Crystal record: Ti2IrNiSi2 (P21/m)

This crystal was built from Ti2RuNiSi2 (P21/m; itself made from TiNiSi by substitution) by replacing Ru by Ir.

How was it computed?
The DFT code relaxed the cell in PBE, with the DFT code's soft PAW datasets, plane waves to 420 eV, Gaussian smearing of 0.1 eV. A copy was also relaxed with the machine-learned potential PET-OMat-S and r2SCAN.

Computing times, on virtual CPUs of a shared Intel Xeon (Granite Rapids) server
Method | k-points | One run
PBE | 5×8×4 | 1.7 min on 1 CPU
r2SCAN | 5×8×4 | 71 s on 1 CPU
PET-OMat-S | n/a | under 1 s on 1 CPU
One run is the wall time to compute the 12-atom cell from scratch, at fixed geometry with those k-points, plus any analysis of its bands, orbitals and charges, which differs between methods.

The density of states is a broadened average over interpolated bands, and can be 20% or more from the value at the Fermi level itself. The properties listed below are for a state with no moment on Ni.

Where are the atoms?
The crystal is monoclinic (P21/m). Its primitive cell in POSCAR format:
Ti2IrNiSi2
1.0
6.231 0 0.0216
0 3.7572 0
0.0247 0 7.1621
Si Ti Ni Ir
4 4 2 2
Direct
0.2358 0.75 0.3657
0.7642 0.25 0.6343
0.7266 0.75 0.113
0.2734 0.25 0.887
0.9839 0.75 0.8221
0.0161 0.25 0.1779
0.4707 0.75 0.6786
0.5293 0.25 0.3214
0.3569 0.75 0.0584
0.6431 0.25 0.9416
0.8446 0.75 0.4354
0.1554 0.25 0.5646

What does the calculation predict?
Property | Method and value
Formation energy (eV/atom) | PBE gives −0.904, PET-OMat-S gives −0.903, r2SCAN gives −0.948
Volume per atom (Å³) | PBE gives 13.97, PET-OMat-S gives 13.96, r2SCAN gives 13.73
Bulk modulus (GPa) | PBE gives 188, PET-OMat-S gives 185
Density of states within 0.4 eV of E_F (states/eV per atom) | PBE gives 0.67, r2SCAN gives 0.61
Shear modulus (GPa) | PBE gives 98, PET-OMat-S gives 88

It has no band gap in PBE.

What is known of its stability?
At 0 K, PET-OMat-S finds no imaginary vibration in a supercell of 48 atoms.